Computed properties of MgCd4S5 (R3m)

This crystal was derived from MgZn4S5 (R3m; itself made from ZnS by substitution) by replacing Zn by Cd.

Method
VASP relaxed the cell in PBE, with PBE PAW potentials (Mg, S, Cd), a 500 eV cutoff, Gaussian smearing of 0.1 eV. A copy was also relaxed with the machine-learned potential MACE-MPA-0.

Computing times, on virtual CPUs of a shared server
Method | k-points | One run
PBE (VASP) | 7×7×7 | 3.8 min on 2 CPUs
MACE-MPA-0 | n/a | under 1 s on 1 CPU
One run is the wall time to compute the 10-atom cell from scratch, at fixed geometry with those k-points, plus any analysis of its bands, orbitals and charges, which differs between methods.

The formation energy's elemental references include the S8 molecule.

Structure
The crystal is trigonal (R3m). Its primitive cell in POSCAR format:
MgCd4S5
1.0
2.0834 3.6086 0
-2.0834 3.6086 0
0 -2.4057 16.9836
Mg S Cd
1 5 4
Direct
0.4663 0.4663 0.3988
0.3167 0.3167 0.95
0.9156 0.9156 0.7469
0.5147 0.5147 0.544
0.7855 0.7855 0.3566
0.051 0.051 0.1529
0.2662 0.2662 0.7986
0.8652 0.8652 0.5957
0.735 0.735 0.205
0.0005 0.0005 0.0015

Mg has 4 S at 2.46 to 2.51 Å; Cd has 4 S at 2.56 to 2.57 Å.

Stability
At 0 K, MACE-MPA-0 finds no imaginary vibration in a supercell of 40 atoms.

Properties
Band gap (eV): PBE gives 1.30
Formation energy (eV/atom): PBE gives −0.788, MACE-MPA-0 gives −0.800
Volume per atom (Å³): PBE gives 25.54, MACE-MPA-0 gives 25.65
Bulk modulus (GPa): MACE-MPA-0 gives 52
Harmonic-mean electron mass (m_e): PBE gives 0.151
Harmonic-mean hole mass (m_e): PBE gives 0.42

In PBE the gap is direct; the valence edge is mainly S p; the conduction edge is mainly Cd s and S s.